Relaxed structures: Cu2ZnSnSe4

Hydrostatic pressure was applied to Cu2ZnSnSe4. The atoms and the lattice relaxed at each pressure.

Cu2ZnSnSe4 (I-4), relaxed in r2SCAN+rVV10:
{"group": "I-4", "cell": {"a": 5.671, "c": 11.329}, "sites": [["Cu", "2a", 0, 0, 0], ["Cu", "2d", 0, 0.5, 0.75], ["Se", "8g", 0.2326, 0.2595, 0.8801], ["Sn", "2c", 0, 0.5, 0.25], ["Zn", "2b", 0, 0, 0.5]]}

Cu2ZnSnSe4 (I-4), at 1.5 GPa, relaxed in r2SCAN:
{"group": "I-4", "cell": {"a": 5.657, "c": 11.301}, "sites": [["Cu", "2a", 0, 0, 0], ["Cu", "2d", 0, 0.5, 0.75], ["Se", "8g", 0.2326, 0.2596, 0.8801], ["Sn", "2c", 0, 0.5, 0.25], ["Zn", "2b", 0, 0, 0.5]]}

Cu2ZnSnSe4 (I-4), at 1.5 GPa, relaxed in PBEsol:
{"group": "I-4", "cell": {"a": 5.619, "c": 11.235}, "sites": [["Cu", "2a", 0, 0, 0], ["Cu", "2d", 0, 0.5, 0.75], ["Se", "8g", 0.2289, 0.2612, 0.8809], ["Sn", "2c", 0, 0.5, 0.25], ["Zn", "2b", 0, 0, 0.5]]}

Cu2ZnSnSe4 (I-4), at 1.5 GPa, relaxed in r2SCAN+rVV10:
{"group": "I-4", "cell": {"a": 5.631, "c": 11.25}, "sites": [["Cu", "2a", 0, 0, 0], ["Cu", "2d", 0, 0.5, 0.75], ["Se", "8g", 0.2321, 0.26, 0.8803], ["Sn", "2c", 0, 0.5, 0.25], ["Zn", "2b", 0, 0, 0.5]]}

Cu2ZnSnSe4 (I-4), at 3 GPa, relaxed in r2SCAN:
{"group": "I-4", "cell": {"a": 5.619, "c": 11.226}, "sites": [["Cu", "2a", 0, 0, 0], ["Cu", "2d", 0, 0.5, 0.75], ["Se", "8g", 0.2322, 0.26, 0.8803], ["Sn", "2c", 0, 0.5, 0.25], ["Zn", "2b", 0, 0, 0.5]]}

Cu2ZnSnSe4 (I-4), at 3 GPa, relaxed in PBEsol:
{"group": "I-4", "cell": {"a": 5.583, "c": 11.161}, "sites": [["Cu", "2a", 0, 0, 0], ["Cu", "2d", 0, 0.5, 0.75], ["Se", "8g", 0.2286, 0.2616, 0.881], ["Sn", "2c", 0, 0.5, 0.25], ["Zn", "2b", 0, 0, 0.5]]}

Cu2ZnSnSe4 (I-4), at 3 GPa, relaxed in r2SCAN+rVV10:
{"group": "I-4", "cell": {"a": 5.595, "c": 11.178}, "sites": [["Cu", "2a", 0, 0, 0], ["Cu", "2d", 0, 0.5, 0.75], ["Se", "8g", 0.2316, 0.2603, 0.8804], ["Sn", "2c", 0, 0.5, 0.25], ["Zn", "2b", 0, 0, 0.5]]}

Cu2ZnSnSe4 (I-4), at 4.5 GPa, relaxed in r2SCAN:
{"group": "I-4", "cell": {"a": 5.585, "c": 11.157}, "sites": [["Cu", "2a", 0, 0, 0], ["Cu", "2d", 0, 0.5, 0.75], ["Se", "8g", 0.2317, 0.2603, 0.8804], ["Sn", "2c", 0, 0.5, 0.25], ["Zn", "2b", 0, 0, 0.5]]}

Cu2ZnSnSe4 (I-4), at 4.5 GPa, relaxed in PBEsol:
{"group": "I-4", "cell": {"a": 5.55, "c": 11.094}, "sites": [["Cu", "2a", 0, 0, 0], ["Cu", "2d", 0, 0.5, 0.75], ["Se", "8g", 0.2284, 0.2619, 0.8811], ["Sn", "2c", 0, 0.5, 0.25], ["Zn", "2b", 0, 0, 0.5]]}

Cu2ZnSnSe4 (I-4), at 4.5 GPa, relaxed in r2SCAN+rVV10:
{"group": "I-4", "cell": {"a": 5.562, "c": 11.113}, "sites": [["Cu", "2a", 0, 0, 0], ["Cu", "2d", 0, 0.5, 0.75], ["Se", "8g", 0.2313, 0.2607, 0.8805], ["Sn", "2c", 0, 0.5, 0.25], ["Zn", "2b", 0, 0, 0.5]]}

Cu2ZnSnSe4 (I-4), at 6 GPa, relaxed in r2SCAN:
{"group": "I-4", "cell": {"a": 5.553, "c": 11.094}, "sites": [["Cu", "2a", 0, 0, 0], ["Cu", "2d", 0, 0.5, 0.75], ["Se", "8g", 0.2314, 0.2607, 0.8805], ["Sn", "2c", 0, 0.5, 0.25], ["Zn", "2b", 0, 0, 0.5]]}

Cu2ZnSnSe4 (I-4), at 6 GPa, relaxed in PBEsol:
{"group": "I-4", "cell": {"a": 5.519, "c": 11.032}, "sites": [["Cu", "2a", 0, 0, 0], ["Cu", "2d", 0, 0.5, 0.75], ["Se", "8g", 0.2282, 0.2622, 0.8812], ["Sn", "2c", 0, 0.5, 0.25], ["Zn", "2b", 0, 0, 0.5]]}

Cu2ZnSnSe4 (I-4), at 6 GPa, relaxed in r2SCAN+rVV10:
{"group": "I-4", "cell": {"a": 5.532, "c": 11.052}, "sites": [["Cu", "2a", 0, 0, 0], ["Cu", "2d", 0, 0.5, 0.75], ["Se", "8g", 0.2309, 0.261, 0.8806], ["Sn", "2c", 0, 0.5, 0.25], ["Zn", "2b", 0, 0, 0.5]]}
